Relaxed structures: Fe3Ga

In Fe3Ga, every Ga atom was replaced by Zn or In. Each began in the structure of Fe3Ga, and the atoms and the lattice relaxed within its symmetry.

Fe3Ga (Pm-3m), spin-polarized, relaxed in optB86b-vdW (VASP):
{"group": "Pm-3m", "cell": {"a": 3.621}, "sites": [["Fe", "3c", 0, 0.5, 0.5], ["Ga", "1a", 0, 0, 0]]}

Fe3Ga (Pm-3m), spin-polarized, relaxed in MS-B86bl (VASP):
{"group": "Pm-3m", "cell": {"a": 3.629}, "sites": [["Fe", "3c", 0, 0.5, 0.5], ["Ga", "1a", 0, 0, 0]]}

Fe3Ga (Pm-3m), spin-polarized, relaxed in rSCAN (VASP):
{"group": "Pm-3m", "cell": {"a": 3.634}, "sites": [["Fe", "3c", 0, 0.5, 0.5], ["Ga", "1a", 0, 0, 0]]}

Fe3Zn (Pm-3m), spin-polarized, relaxed in r2SCAN (our DFT code):
{"group": "Pm-3m", "cell": {"a": 3.644}, "sites": [["Fe", "3c", 0, 0.5, 0.5], ["Zn", "1a", 0, 0, 0]]}

Fe3Zn (Pm-3m), spin-polarized, relaxed in optB86b-vdW (VASP):
{"group": "Pm-3m", "cell": {"a": 3.611}, "sites": [["Fe", "3c", 0, 0.5, 0.5], ["Zn", "1a", 0, 0, 0]]}

Fe3Zn (Pm-3m), spin-polarized, relaxed in MS-B86bl (VASP):
{"group": "Pm-3m", "cell": {"a": 3.633}, "sites": [["Fe", "3c", 0, 0.5, 0.5], ["Zn", "1a", 0, 0, 0]]}

Fe3Zn (Pm-3m), spin-polarized, relaxed in HSE06 (our DFT code):
{"group": "Pm-3m", "cell": {"a": 3.727}, "sites": [["Fe", "3c", 0, 0.5, 0.5], ["Zn", "1a", 0, 0, 0]]}

Fe3Zn (Pm-3m), spin-polarized, relaxed in HISS (our DFT code):
{"group": "Pm-3m", "cell": {"a": 3.736}, "sites": [["Fe", "3c", 0, 0.5, 0.5], ["Zn", "1a", 0, 0, 0]]}

Fe3In (Pm-3m), spin-polarized, relaxed in r2SCAN (our DFT code):
{"group": "Pm-3m", "cell": {"a": 3.815}, "sites": [["Fe", "3c", 0, 0.5, 0.5], ["In", "1a", 0, 0, 0]]}

Fe3In (Pm-3m), spin-polarized, relaxed in PBEsol (our DFT code):
{"group": "Pm-3m", "cell": {"a": 3.751}, "sites": [["Fe", "3c", 0, 0.5, 0.5], ["In", "1a", 0, 0, 0]]}

Fe3In (Pm-3m), spin-polarized, relaxed in optB86b-vdW (VASP):
{"group": "Pm-3m", "cell": {"a": 3.777}, "sites": [["Fe", "3c", 0, 0.5, 0.5], ["In", "1a", 0, 0, 0]]}

Fe3In (Pm-3m), spin-polarized, relaxed in MS-B86bl (VASP):
{"group": "Pm-3m", "cell": {"a": 3.793}, "sites": [["Fe", "3c", 0, 0.5, 0.5], ["In", "1a", 0, 0, 0]]}

Fe3In (Pm-3m), spin-polarized, relaxed in rSCAN (VASP):
{"group": "Pm-3m", "cell": {"a": 3.805}, "sites": [["Fe", "3c", 0, 0.5, 0.5], ["In", "1a", 0, 0, 0]]}

Fe3In (Pm-3m), spin-polarized, relaxed in HSE06 (our DFT code):
{"group": "Pm-3m", "cell": {"a": 3.884}, "sites": [["Fe", "3c", 0, 0.5, 0.5], ["In", "1a", 0, 0, 0]]}

Fe3In (Pm-3m), spin-polarized, relaxed in HISS (our DFT code):
{"group": "Pm-3m", "cell": {"a": 3.883}, "sites": [["Fe", "3c", 0, 0.5, 0.5], ["In", "1a", 0, 0, 0]]}
